Relaxed structures: V3Sn

In V3Sn, every Sn atom was replaced by Al, Ga or In. Each began in the structure of V3Sn, and the atoms and the lattice relaxed within its symmetry.

V3Sn (P63/mmc), unstable to distortion according to a learned potential, relaxed in r2SCAN (our DFT code):
{"group": "P6_3/mmc", "cell": {"a": 5.615, "c": 4.502}, "sites": [["Sn", "2d", "1/3", "2/3", 0.75], ["V", "6h", 0.1497, 0.2995, 0.25]]}

V3Sn (P63/mmc), unstable to distortion according to a learned potential, relaxed in vdW-DF3-opt2 (Quantum ESPRESSO):
{"group": "P6_3/mmc", "cell": {"a": 5.601, "c": 4.49}, "sites": [["Sn", "2d", "1/3", "2/3", 0.75], ["V", "6h", 0.1495, 0.2991, 0.25]]}

V3Sn (P63/mmc), unstable to distortion according to a learned potential, relaxed in LDA (our DFT code):
{"group": "P6_3/mmc", "cell": {"a": 5.516, "c": 4.429}, "sites": [["Sn", "2d", "1/3", "2/3", 0.75], ["V", "6h", 0.1497, 0.2994, 0.25]]}

V3Sn (P63/mmc), unstable to distortion according to a learned potential, relaxed in r2SCAN+rVV10 (our DFT code):
{"group": "P6_3/mmc", "cell": {"a": 5.595, "c": 4.491}, "sites": [["Sn", "2d", "1/3", "2/3", 0.75], ["V", "6h", 0.1503, 0.3006, 0.25]]}

V3Sn (P63/mmc), unstable to distortion according to a learned potential, relaxed in HSE06 (our DFT code):
{"group": "P6_3/mmc", "cell": {"a": 5.585, "c": 4.498}, "sites": [["Sn", "2d", "1/3", "2/3", 0.75], ["V", "6h", 0.1484, 0.2968, 0.25]]}

V3Sn (P63/mmc), unstable to distortion according to a learned potential, relaxed in HISS (our DFT code):
{"group": "P6_3/mmc", "cell": {"a": 5.529, "c": 4.551}, "sites": [["Sn", "2d", "1/3", "2/3", 0.75], ["V", "6h", 0.1479, 0.2958, 0.25]]}

V3Al (P63/mmc), unstable to distortion according to a learned potential, relaxed in r2SCAN (our DFT code):
{"group": "P6_3/mmc", "cell": {"a": 5.43, "c": 4.353}, "sites": [["Al", "2d", "1/3", "2/3", 0.75], ["V", "6h", 0.1593, 0.3186, 0.25]]}

V3Al (P63/mmc), unstable to distortion according to a learned potential, relaxed in PBEsol (GPAW):
{"group": "P6_3/mmc", "cell": {"a": 5.408, "c": 4.332}, "sites": [["Al", "2d", "1/3", "2/3", 0.75], ["V", "6h", 0.16, 0.32, 0.25]]}

V3Al (P63/mmc), unstable to distortion according to a learned potential, relaxed in LDA (our DFT code):
{"group": "P6_3/mmc", "cell": {"a": 5.338, "c": 4.282}, "sites": [["Al", "2d", "1/3", "2/3", 0.75], ["V", "6h", 0.1595, 0.3191, 0.25]]}

V3Al (P63/mmc), unstable to distortion according to a learned potential, relaxed in r2SCAN+rVV10 (our DFT code):
{"group": "P6_3/mmc", "cell": {"a": 5.418, "c": 4.344}, "sites": [["Al", "2d", "1/3", "2/3", 0.75], ["V", "6h", 0.1595, 0.319, 0.25]]}

V3Al (P63/mmc), unstable to distortion according to a learned potential, relaxed in HSE06 (our DFT code):
{"group": "P6_3/mmc", "cell": {"a": 5.421, "c": 4.321}, "sites": [["Al", "2d", "1/3", "2/3", 0.75], ["V", "6h", 0.1579, 0.3157, 0.25]]}

V3Al (P63/mmc), unstable to distortion according to a learned potential, relaxed in HISS (our DFT code):
{"group": "P6_3/mmc", "cell": {"a": 5.314, "c": 4.466}, "sites": [["Al", "2d", "1/3", "2/3", 0.75], ["V", "6h", 0.1598, 0.3195, 0.25]]}

V3Ga (P63/mmc), unstable to distortion according to a learned potential, relaxed in r2SCAN (our DFT code):
{"group": "P6_3/mmc", "cell": {"a": 5.39, "c": 4.33}, "sites": [["Ga", "2d", "1/3", "2/3", 0.75], ["V", "6h", 0.1602, 0.3203, 0.25]]}

V3Ga (P63/mmc), unstable to distortion according to a learned potential, relaxed in PBEsol (GPAW):
{"group": "P6_3/mmc", "cell": {"a": 5.369, "c": 4.315}, "sites": [["Ga", "2d", "1/3", "2/3", 0.75], ["V", "6h", 0.1608, 0.3217, 0.25]]}

V3Ga (P63/mmc), unstable to distortion according to a learned potential, relaxed in LDA (our DFT code):
{"group": "P6_3/mmc", "cell": {"a": 5.289, "c": 4.263}, "sites": [["Ga", "2d", "1/3", "2/3", 0.75], ["V", "6h", 0.161, 0.322, 0.25]]}

V3Ga (P63/mmc), unstable to distortion according to a learned potential, relaxed in r2SCAN+rVV10 (our DFT code):
{"group": "P6_3/mmc", "cell": {"a": 5.374, "c": 4.32}, "sites": [["Ga", "2d", "1/3", "2/3", 0.75], ["V", "6h", 0.1605, 0.3209, 0.25]]}

V3Ga (P63/mmc), unstable to distortion according to a learned potential, relaxed in HSE06 (our DFT code):
{"group": "P6_3/mmc", "cell": {"a": 5.387, "c": 4.306}, "sites": [["Ga", "2d", "1/3", "2/3", 0.75], ["V", "6h", 0.1586, 0.3172, 0.25]]}

V3Ga (P63/mmc), unstable to distortion according to a learned potential, relaxed in HISS (our DFT code):
{"group": "P6_3/mmc", "cell": {"a": 5.27, "c": 4.464}, "sites": [["Ga", "2d", "1/3", "2/3", 0.75], ["V", "6h", 0.1604, 0.3208, 0.25]]}

V3In (P63/mmc), unstable to distortion according to a learned potential, relaxed in PBEsol (GPAW):
{"group": "P6_3/mmc", "cell": {"a": 5.622, "c": 4.42}, "sites": [["In", "2d", "1/3", "2/3", 0.75], ["V", "6h", 0.1501, 0.3001, 0.25]]}

V3In (P63/mmc), unstable to distortion according to a learned potential, relaxed in vdW-DF3-opt2 (Quantum ESPRESSO):
{"group": "P6_3/mmc", "cell": {"a": 5.643, "c": 4.427}, "sites": [["In", "2d", "1/3", "2/3", 0.75], ["V", "6h", 0.1492, 0.2983, 0.25]]}

V3In (P63/mmc), unstable to distortion according to a learned potential, relaxed in LDA (our DFT code):
{"group": "P6_3/mmc", "cell": {"a": 5.559, "c": 4.366}, "sites": [["In", "2d", "1/3", "2/3", 0.75], ["V", "6h", 0.1493, 0.2986, 0.25]]}

V3In (P63/mmc), unstable to distortion according to a learned potential, relaxed in r2SCAN+rVV10 (our DFT code):
{"group": "P6_3/mmc", "cell": {"a": 5.646, "c": 4.429}, "sites": [["In", "2d", "1/3", "2/3", 0.75], ["V", "6h", 0.1498, 0.2996, 0.25]]}

V3In (P63/mmc), unstable to distortion according to a learned potential, relaxed in HSE06 (our DFT code):
{"group": "P6_3/mmc", "cell": {"a": 5.667, "c": 4.412}, "sites": [["In", "2d", "1/3", "2/3", 0.75], ["V", "6h", 0.1474, 0.2949, 0.25]]}

V3In (P63/mmc), unstable to distortion according to a learned potential, relaxed in HISS (our DFT code):
{"group": "P6_3/mmc", "cell": {"a": 5.544, "c": 4.563}, "sites": [["In", "2d", "1/3", "2/3", 0.75], ["V", "6h", 0.1489, 0.2978, 0.25]]}

V3Ga (P63/mmc), held on the lattice of V3Sn, spin-polarized, relaxed in r2SCAN (our DFT code):
{"group": "P6_3/mmc", "cell": {"a": 5.615, "c": 4.502}, "sites": [["Ga", "2d", "1/3", "2/3", 0.75], ["V", "6h", 0.1588, 0.3177, 0.25]]}

V3Ga (P63/mmc), held on the lattice of V3Sn, spin-polarized, relaxed in PBEsol (GPAW):
{"group": "P6_3/mmc", "cell": {"a": 5.576, "c": 4.475}, "sites": [["Ga", "2d", "1/3", "2/3", 0.75], ["V", "6h", 0.157, 0.3139, 0.25]]}

V3Ga (P63/mmc), held on the lattice of V3Sn, spin-polarized, relaxed in LDA (our DFT code) (doubtful):
{"group": "P6_3/mmc", "cell": {"a": 5.516, "c": 4.429}, "sites": [["Ga", "2d", "1/3", "2/3", 0.75], ["V", "6h", 0.1557, 0.3113, 0.25]]}

V3Ga (P63/mmc), held on the lattice of V3Sn, spin-polarized, relaxed in r2SCAN+rVV10 (our DFT code):
{"group": "P6_3/mmc", "cell": {"a": 5.595, "c": 4.491}, "sites": [["Ga", "2d", "1/3", "2/3", 0.75], ["V", "6h", 0.1593, 0.3186, 0.25]]}

V3Ga (P63/mmc), held on the lattice of V3Sn, spin-polarized, relaxed in HSE06 (our DFT code) (doubtful):
{"group": "P6_3/mmc", "cell": {"a": 5.585, "c": 4.498}, "sites": [["Ga", "2d", "1/3", "2/3", 0.75], ["V", "6h", 0.1594, 0.3188, 0.25]]}

V3Ga (P63/mmc), held on the lattice of V3Sn, spin-polarized, relaxed in HISS (our DFT code) (doubtful):
{"group": "P6_3/mmc", "cell": {"a": 5.528, "c": 4.552}, "sites": [["Ga", "2d", "1/3", "2/3", 0.75], ["V", "6h", 0.1671, 0.3342, 0.25]]}
